Relaxed structures: In4NSb3

The amount of Si in In4NSb3 was varied, by putting it in place of one Sb atom (site 2 of 2) in cells of 32 and 16 atoms. In each cell the atoms and the lattice relaxed.

Si substituting for Sb (site 2 of 2) in In4NSb3 (Amm2), 8.33% Si, relaxed in LDA (VASP):
{"group": "Imm2", "cell": {"a": 8.603, "b": 16.875, "c": 12.119}, "sites": [["In", "4c", 0.2092, 0.5, 0.2653], ["In", "4c", 0.2229, 0, 0.2852], ["In", "4d", 0, 0.1213, 0.0219], ["In", "4d", 0, 0.1249, 0.4573], ["In", "4d", 0, 0.3741, 0.451], ["In", "4d", 0, 0.3805, 0.9971], ["In", "8e", 0.2093, 0.2484, 0.2664], ["N", "2a", 0, 0, 0.3738], ["N", "2b", 0, 0.5, 0.3676], ["N", "4d", 0, 0.2473, 0.3688], ["Sb", "2a", 0, 0, 0.8719], ["Sb", "4d", 0, 0.2447, 0.8747], ["Sb", "8e", 0.2247, 0.3794, 0.6291], ["Sb", "8e", 0.2388, 0.126, 0.622], ["Si", "2b", 0, 0.5, 0.8737]]}

Si substituting for Sb (site 2 of 2) in In4NSb3 (Amm2), 16.7% Si, relaxed in LDA (VASP):
16
Lattice="-8.1143 0 0 4.0571 -4.2744 6.217 -4.0571 4.2744 6.217" pbc="T T T"
Si -6.086 0 1.544
Sb -2.029 0 1.601
Sb -4.154 -1.99 4.695
Sb 0.096 -1.99 4.695
Sb -8.018 1.99 4.695
Sb -4.154 1.99 4.695
In -8.098 0 6.768
In -4.073 0 6.768
N -2.029 0 7.819
N -6.086 0 7.898
In -2.029 -1.93 8.88
In -2.029 1.93 8.88
In -6.086 -1.808 9.149
In -6.086 1.808 9.149
In -7.999 0 12.334
In -4.172 0 12.334
